Relaxed structures: AlN

A uniaxial stress strained AlN along [1-100]. Positive strain is tensile. The atoms and the rest of the lattice relaxed, so that the only stress is the imposed one.

AlN (P63mc), -0.5% uniaxial strain along [1-100], relaxed in PBEsol (VASP):
{"group": "Cmc2_1", "cell": {"a": 3.118, "b": 5.366, "c": 4.989}, "sites": [["Al", "4a", 0, 0.3331, 0.0007], ["N", "4a", 0, 0.3327, 0.6193]]}

AlN (P63mc), +0.5% uniaxial strain along [1-100], relaxed in PBEsol (VASP):
{"group": "Cmc2_1", "cell": {"a": 3.109, "b": 5.42, "c": 4.978}, "sites": [["Al", "4a", 0, 0.3335, 0.5012], ["N", "4a", 0, 0.334, 0.1188]]}

AlN (P63mc), +1% uniaxial strain along [1-100], relaxed in PBEsol (VASP):
{"group": "Cmc2_1", "cell": {"a": 3.105, "b": 5.447, "c": 4.973}, "sites": [["Al", "4a", 0, 0.3337, 0.5015], ["N", "4a", 0, 0.3345, 0.1185]]}

AlN (P63mc), +1% uniaxial strain along [1-100], other dimensions held, relaxed in PBEsol (VASP):
{"group": "Cmc2_1", "cell": {"a": 3.114, "b": 5.447, "c": 4.984}, "sites": [["Al", "4a", 0, 0.3336, 0.5014], ["N", "4a", 0, 0.3343, 0.1186]]}
